Relaxed structures: CaH2

The crystal structure of CaH2 was changed from Pnma to rutile, Cmcm or fluorite. The composition was held, and the atoms and the lattice relaxed within each structure's symmetry.

CaH2 (P63/mmc), unstable to distortion according to a learned potential, relaxed in PBEsol (VASP):
{"group": "P6_3/mmc", "cell": {"a": 3.781, "c": 5.192}, "sites": [["Ca", "2d", "1/3", "2/3", 0.75], ["H", "2a", 0, 0, 0], ["H", "2c", "1/3", "2/3", 0.25]]}
